Trigonal Cd3Zn5Se4Te4 from first principles

The starting structure is that of ZnSe (F-43m), with 1/2 of the Se replaced by Te and 3/8 of the Zn replaced by Cd in one ordered arrangement.

How was it computed?
We optimised the atoms and lattice with plane-wave r2SCAN in our DFT code, keeping the symmetry. For comparison we relaxed it with PBEsol (our DFT code) and the machine-learned potential MACE-MPA-0+D3(BJ).

Computing times, on virtual CPUs of a shared AMD EPYC server
Method | k-points | One run
r2SCAN (our DFT code) | 7×7×1 | 1.9 min on 2 CPUs
r2SCAN (VASP) | 7×7×1 | not given
PBEsol (our DFT code) | 7×7×1 | 84 s on 2 CPUs
MS2 (VASP) | 7×7×1 | not given
HSE06 (our DFT code) | 3×3×1 | 2 min on 2 CPUs
HSE12s (VASP) | 4×4×1 | not given
MACE-MPA-0+D3(BJ) | n/a | under 1 s on 1 CPU
One run is the wall time to compute the 16-atom cell from scratch, at fixed geometry with those k-points, plus any analysis of its bands, orbitals and charges, which differs between methods. Semilocal runs correct the energies, forces and stresses of HSE06 (our DFT code) for a coarse k-mesh, and a single run's time leaves them out.

Where are the atoms?
data_Cd3Zn5Se4Te4
_symmetry_space_group_name_H-M 'R3m'
_symmetry_Int_Tables_number 160
_cell_length_a 4.275
_cell_length_b 4.275
_cell_length_c 84.687
_cell_angle_alpha 90
_cell_angle_beta 90
_cell_angle_gamma 120
loop_
_atom_site_label
_atom_site_fract_x
_atom_site_fract_y
_atom_site_fract_z
Zn1 0 0 0.6197
Zn2 0 0 0.2492
Zn3 0 0 0.8739
Zn4 0 0 0.5034
Zn5 0 0 0.7518
Se1 0 0 0.2781
Se2 0 0 0.5323
Se3 0 0 0.1618
Se4 0 0 0.0297
Cd1 0 0 0.9987
Cd2 0 0 0.1307
Cd3 0 0 0.3743
Te1 0 0 0.6508
Te2 0 0 0.9051
Te3 0 0 0.7828
Te4 0 0 0.4077

What does the calculation predict?
Formation energy (eV/atom): r2SCAN gives −0.634, PBEsol gives −0.462, MACE-MPA-0+D3(BJ) gives −0.460
Bulk modulus (GPa): PBEsol gives 51, MACE-MPA-0+D3(BJ) gives 48
Shear modulus (GPa): PBEsol gives 20, MACE-MPA-0+D3(BJ) gives 16

What is known of its stability?
At 0 K, PBEsol finds no imaginary vibration at the zone centre.